Relaxed structures: Ba3PbO

In Ba3PbO, a fraction x of the Ba atoms was replaced by Ca. Every composition used one cell of 5 atoms with 3 of these sites, and the atoms and the lattice relaxed.

Ba3PbO (Pm-3m), relaxed in PBE (VASP):
{"group": "Pm-3m", "cell": {"a": 5.553}, "sites": [["Ba", "3c", 0, 0.5, 0.5], ["O", "1b", 0.5, 0.5, 0.5], ["Pb", "1a", 0, 0, 0]]}

Ba2CaPbO (P4/mmm), relaxed in PBE (VASP):
{"group": "P4/mmm", "cell": {"a": 5.579, "c": 4.951}, "sites": [["Ba", "2e", 0, 0.5, 0.5], ["Ca", "1c", 0.5, 0.5, 0], ["O", "1d", 0.5, 0.5, 0.5], ["Pb", "1a", 0, 0, 0]]}

BaCa2PbO (P4/mmm), relaxed in PBE (VASP):
{"group": "P4/mmm", "cell": {"a": 5.036, "c": 5.388}, "sites": [["Ba", "1c", 0.5, 0.5, 0], ["Ca", "2e", 0, 0.5, 0.5], ["O", "1d", 0.5, 0.5, 0.5], ["Pb", "1a", 0, 0, 0]]}
